Relaxed structures: Y3ScPt4Ag4

A uniaxial stress strained Y3ScPt4Ag4 along [100]. Positive strain is tensile. Indices refer to the conventional cell of the ordered crystal (Cm). The atoms and the rest of the lattice relaxed, so that the only stress is the imposed one.

Y3ScPt4Ag4 (Cm), +1.2% uniaxial strain along [100], relaxed in r2SCAN:
{"group": "Cm", "cell": {"a": 9.155, "b": 11.081, "c": 5.227, "beta": 116.03}, "sites": [["Ag", "4b", 0.3738, 0.124, 0.0007], ["Ag", "4b", 0.3769, 0.3756, 0.0008], ["Pt", "2a", 0.0585, 0, 0.7509], ["Pt", "2a", 0.0723, 0.5, 0.7768], ["Pt", "4b", 0.1835, 0.259, 0.2332], ["Sc", "2a", 0.2226, 0.5, 0.4022], ["Y", "2a", 0.2235, 0, 0.3845], ["Y", "4b", 0.0274, 0.2501, 0.6081]]}

Y3ScPt4Ag4 (Cm), +1.2% uniaxial strain along [100], relaxed in PBEsol:
{"group": "Cm", "cell": {"a": 9.091, "b": 10.966, "c": 5.171, "beta": 116.16}, "sites": [["Ag", "4b", 0.3733, 0.1241, 0.0004], ["Ag", "4b", 0.3772, 0.3755, 0.0004], ["Pt", "2a", 0.0597, 0, 0.754], ["Pt", "2a", 0.0734, 0.5, 0.783], ["Pt", "4b", 0.1826, 0.2589, 0.2297], ["Sc", "2a", 0.2224, 0.5, 0.4021], ["Y", "2a", 0.2238, 0, 0.385], ["Y", "4b", 0.0272, 0.2502, 0.6074]]}

Y3ScPt4Ag4 (Cm), +1.2% uniaxial strain along [100], relaxed in HSE06:
{"group": "Cm", "cell": {"a": 9.244, "b": 11.093, "c": 5.217, "beta": 116.33}, "sites": [["Ag", "4b", 0.3738, 0.1241, 0.0007], ["Ag", "4b", 0.3768, 0.3756, 0.0007], ["Pt", "2a", 0.0582, 0, 0.7498], ["Pt", "2a", 0.0721, 0.5, 0.7763], ["Pt", "4b", 0.1838, 0.2591, 0.2343], ["Sc", "2a", 0.2221, 0.5, 0.4001], ["Y", "2a", 0.2231, 0, 0.3832], ["Y", "4b", 0.0278, 0.2501, 0.6095]]}

Y3ScPt4Ag4 (Cm), +2.4% uniaxial strain along [100], relaxed in r2SCAN:
{"group": "Cm", "cell": {"a": 9.263, "b": 11.053, "c": 5.208, "beta": 116.46}, "sites": [["Ag", "4b", 0.3739, 0.1241, 0.0006], ["Ag", "4b", 0.3766, 0.3756, 0.9999], ["Pt", "2a", 0.0579, 0, 0.7492], ["Pt", "2a", 0.0723, 0.5, 0.7769], ["Pt", "4b", 0.184, 0.2592, 0.235], ["Sc", "2a", 0.2224, 0.5, 0.4016], ["Y", "2a", 0.2232, 0, 0.3837], ["Y", "4b", 0.0276, 0.2501, 0.6087]]}

Y3ScPt4Ag4 (Cm), +2.4% uniaxial strain along [100], relaxed in PBEsol:
{"group": "Cm", "cell": {"a": 9.199, "b": 10.938, "c": 5.154, "beta": 116.59}, "sites": [["Ag", "4b", 0.3734, 0.1242, 0.0003], ["Ag", "4b", 0.3768, 0.3755, 0.9995], ["Pt", "2a", 0.0593, 0, 0.7524], ["Pt", "2a", 0.0734, 0.5, 0.7831], ["Pt", "4b", 0.1831, 0.2591, 0.2316], ["Sc", "2a", 0.2224, 0.5, 0.4018], ["Y", "2a", 0.2236, 0, 0.3843], ["Y", "4b", 0.0274, 0.2501, 0.6078]]}

Y3ScPt4Ag4 (Cm), +2.4% uniaxial strain along [100], relaxed in HSE06:
{"group": "Cm", "cell": {"a": 9.353, "b": 11.065, "c": 5.199, "beta": 116.74}, "sites": [["Ag", "4b", 0.374, 0.1241, 0.0006], ["Ag", "4b", 0.3764, 0.3756, 0.9999], ["Pt", "2a", 0.0576, 0, 0.7478], ["Pt", "2a", 0.0721, 0.5, 0.776], ["Pt", "4b", 0.1844, 0.2592, 0.2366], ["Sc", "2a", 0.2219, 0.5, 0.3991], ["Y", "2a", 0.2228, 0, 0.382], ["Y", "4b", 0.028, 0.2501, 0.6104]]}

Y3ScPt4Ag4 (Cm), +3.6% uniaxial strain along [100], relaxed in r2SCAN:
{"group": "Cm", "cell": {"a": 9.372, "b": 11.031, "c": 5.189, "beta": 116.88}, "sites": [["Ag", "4b", 0.3742, 0.1241, 0.0005], ["Ag", "4b", 0.3762, 0.3756, 0.9991], ["Pt", "2a", 0.0572, 0, 0.7469], ["Pt", "2a", 0.0723, 0.5, 0.7766], ["Pt", "4b", 0.1846, 0.2593, 0.2374], ["Sc", "2a", 0.2222, 0.5, 0.4006], ["Y", "2a", 0.2229, 0, 0.3826], ["Y", "4b", 0.0278, 0.2501, 0.6096]]}

Y3ScPt4Ag4 (Cm), +3.6% uniaxial strain along [100], relaxed in PBEsol:
{"group": "Cm", "cell": {"a": 9.307, "b": 10.919, "c": 5.136, "beta": 117.02}, "sites": [["Ag", "4b", 0.3737, 0.1242, 0.0001], ["Ag", "4b", 0.3764, 0.3755, 0.9987], ["Pt", "2a", 0.0585, 0, 0.75], ["Pt", "2a", 0.0733, 0.5, 0.7824], ["Pt", "4b", 0.1837, 0.2592, 0.2342], ["Sc", "2a", 0.2223, 0.5, 0.401], ["Y", "2a", 0.2232, 0, 0.3833], ["Y", "4b", 0.0276, 0.2501, 0.6086]]}

Y3ScPt4Ag4 (Cm), +3.6% uniaxial strain along [100], relaxed in HSE06:
{"group": "Cm", "cell": {"a": 9.463, "b": 11.046, "c": 5.181, "beta": 117.15}, "sites": [["Ag", "4b", 0.3743, 0.1242, 0.0004], ["Ag", "4b", 0.376, 0.3756, 0.999], ["Pt", "2a", 0.0568, 0, 0.7453], ["Pt", "2a", 0.072, 0.5, 0.7755], ["Pt", "4b", 0.185, 0.2593, 0.2393], ["Sc", "2a", 0.2217, 0.5, 0.3979], ["Y", "2a", 0.2224, 0, 0.3808], ["Y", "4b", 0.0283, 0.25, 0.6115]]}

Y3ScPt4Ag4 (Cm), +3.6% uniaxial strain along [100], other dimensions held, relaxed in r2SCAN:
{"group": "Cm", "cell": {"a": 9.372, "b": 11.116, "c": 5.281, "beta": 116.41}, "sites": [["Ag", "4b", 0.3741, 0.1241, 0.0007], ["Ag", "4b", 0.3762, 0.3755, 0.9994], ["Pt", "2a", 0.0586, 0, 0.7517], ["Pt", "2a", 0.0724, 0.5, 0.7773], ["Pt", "4b", 0.1837, 0.2595, 0.2339], ["Sc", "2a", 0.2234, 0.5, 0.4036], ["Y", "2a", 0.2232, 0, 0.3851], ["Y", "4b", 0.0272, 0.2501, 0.6072]]}

Y3ScPt4Ag4 (Cm), +3.6% uniaxial strain along [100], other dimensions held, relaxed in PBEsol:
{"group": "Cm", "cell": {"a": 9.307, "b": 10.999, "c": 5.223, "beta": 116.54}, "sites": [["Ag", "4b", 0.3736, 0.1242, 0.0004], ["Ag", "4b", 0.3765, 0.3755, 0.9988], ["Pt", "2a", 0.0602, 0, 0.7558], ["Pt", "2a", 0.0738, 0.5, 0.7848], ["Pt", "4b", 0.1826, 0.2594, 0.2296], ["Sc", "2a", 0.2233, 0.5, 0.4033], ["Y", "2a", 0.2235, 0, 0.3858], ["Y", "4b", 0.027, 0.2501, 0.6063]]}

Y3ScPt4Ag4 (Cm), +3.6% uniaxial strain along [100], other dimensions held, relaxed in HSE06:
{"group": "Cm", "cell": {"a": 9.463, "b": 11.132, "c": 5.27, "beta": 116.73}, "sites": [["Ag", "4b", 0.3742, 0.1241, 0.0007], ["Ag", "4b", 0.3761, 0.3756, 0.9992], ["Pt", "2a", 0.0581, 0, 0.7501], ["Pt", "2a", 0.0722, 0.5, 0.7767], ["Pt", "4b", 0.1841, 0.2596, 0.2355], ["Sc", "2a", 0.2226, 0.5, 0.4005], ["Y", "2a", 0.2227, 0, 0.383], ["Y", "4b", 0.0277, 0.2501, 0.6094]]}
